Computed properties of Ti2InSi (P4/mmm)

Ti2InSi was built from Ti2InAl (P4/mmm) by replacing Al by Si.

The geometry is from r2SCAN (our DFT code, 500 eV cutoff) under symmetry constraints. Values from PBEsol (our DFT code) follow a separate relaxation.

Computing times, on virtual CPUs of a shared AMD EPYC server
Method | k-points | One run
r2SCAN (our DFT code) | 13×13×5 | 28 s on 1 CPU
PBEsol (our DFT code) | 13×13×5 | 17 s on 1 CPU
LAK (VASP) | 13×13×5 | not given
MS1 (VASP) | 13×13×5 | not given
HSE06 (our DFT code) | 11×11×4 | 41 s on 2 CPUs
HSEsol (our DFT code) | 11×11×4 | 40 s on 2 CPUs
RPA@r2SCAN (VASP) | n/a | not given
One run is the wall time to compute the 4-atom cell from scratch, at fixed geometry with those k-points, plus any analysis of its bands, orbitals and charges, which differs between methods. The RPA's time for a cell covers about twenty starts of its program, on the primitive cell and several k-meshes, which count as one run.

The plasma energy is the unscreened one, from the bands' slopes on the Fermi surface, which was sampled on a fine grid of its own, and not on the k-mesh. It is not the plasmon's energy, which is shifted by transitions between bands. Among metals that have been measured, Drude fits to optical data mostly come within 10% of such values for simple and noble metals. They are up to about 40% lower for transition metals and their compounds, and lower still for strongly correlated ones. The mean over directions is a root mean square. The resistivity is only the part that phonons cause in a perfect, ordered crystal, by the Boltzmann equation with harmonic phonons and no thermal expansion. In tests, half of 74 compounds measured 1.1 to 2 times r2SCAN's value, or 1.2 to 2.1 times PBEsol's, in part from their defects. A quarter measured more, carbides often several times as much, and a few about a third less than was computed. The mean over directions is the inverse of the mean conductivity, and is near a polycrystal's value.

The crystal is tetragonal (P4/mmm). Its primitive cell in POSCAR format:
Ti2InSi
1.0
2.8812 0 0
0 2.8812 0
0 0 7.9962
Si Ti In
1 2 1
Direct
0.5 0.5 0.5
0 0 0.2833
0 0 0.7167
0.5 0.5 0

Method | Formation energy (eV/atom) | Volume per atom (Å³) | Resistivity from phonons at 300 K (mean over directions), in μΩ cm | Drude plasma energy (mean over directions), in eV
r2SCAN | −0.413 | 16.59 | 31.1 | 3.70
PBEsol | −0.436 | 16.22 | 27.2 | 3.73

It has no band gap in r2SCAN, and the states at the Fermi level are mainly Ti d. It has none in HSE06 or HSEsol either. rVV10 in the program VASP disagrees on the formation energy, giving −0.274 eV/atom.

At 0 K, r2SCAN finds no imaginary vibration in a supercell of 200 atoms, though the machine-learned potential PET-OMat-S finds almost no stiffness against one strain. The RPA's numerical error is about 5 meV per atom in a crystal with a clear gap and 15 in one without, or at times three times that, so it doesn't resolve smaller differences. In RPA@r2SCAN (VASP), at the r2SCAN geometry, this crystal's formation energy from the elements is −0.341 eV/atom.